Crystal record: GaLu3O6 (Cm)

GaLu3O6 was modelled from GaAl3O6 (Cm; itself made from Al2O3 by substitution) by replacing Al by Lu.

How was it computed?
VASP relaxed the cell in PBE, with PBE PAW potentials (O, Ga_d, Lu_3), a 520 eV cutoff, Gaussian smearing of 0.02 eV. That geometry also served for the hybrid HSE06@PBE (GPAW). A copy was also relaxed with the machine-learned potential MACE-MPA-0.

Computing times, on virtual CPUs of a shared server
Method | k-points | One run
PBE (VASP) | 8×5×8 | not given
r2SCAN (VASP) | 8×5×8 | not given
HSE06@PBE (GPAW) | 5×3×5 | 23 min on 8 CPUs
MACE-MPA-0 | n/a | under 1 s on 1 CPU
One run is the wall time to compute the 10-atom cell from scratch, at fixed geometry with those k-points, plus any analysis of its bands, orbitals and charges, which differs between methods.

An atom moved by 0.8 Å as the cell relaxed, so its bonds may not be those that it was built with. The cell's proportions changed by 31% as it relaxed. PBE (VASP): With the Lu_3 pseudopotential, Lu's bonds to O and F come out up to about 1% shorter than in all-electron runs with the same functional, and volumes up to 4% smaller.

Where are the atoms?
The crystal is monoclinic (Cm). Its primitive cell in extended XYZ format, in Å:
10
Lattice="0 3.3309 0 -1.6964 0 7.0639 5.9453 -1.6654 -0.3441" pbc="T T T"
O 2.58 0 0.73
O 2.063 1.665 5.715
O 5.453 0 1.234
O -0.999 1.665 5.531
O 2.997 1.665 2.99
O 0.86 0 3.608
Lu 0.241 0 5.803
Lu 3.993 1.665 0.962
Lu 3.024 0 4.429
Ga 1.033 1.665 2.596

What is known of its stability?
At 0 K, PBE finds no imaginary vibration at the zone centre, though local-orbital PBEsol in the program SIESTA finds it unstable against strain.

What does the calculation predict?
Property | Method and value
Band gap (eV) | PBE gives 2.98, HSE06@PBE gives 4.63
Formation energy (eV/atom) | PBE gives −3.111, MACE-MPA-0 gives −3.261
Volume per atom (Å³) | PBE gives 13.79, MACE-MPA-0 gives 13.60
Bulk modulus (GPa) | MACE-MPA-0 gives 62
Harmonic-mean electron mass (m_e) | PBE gives 0.401

In PBE the gap is direct; the valence edge is mainly O p; the conduction edge is mainly Ga s, O s and Lu s.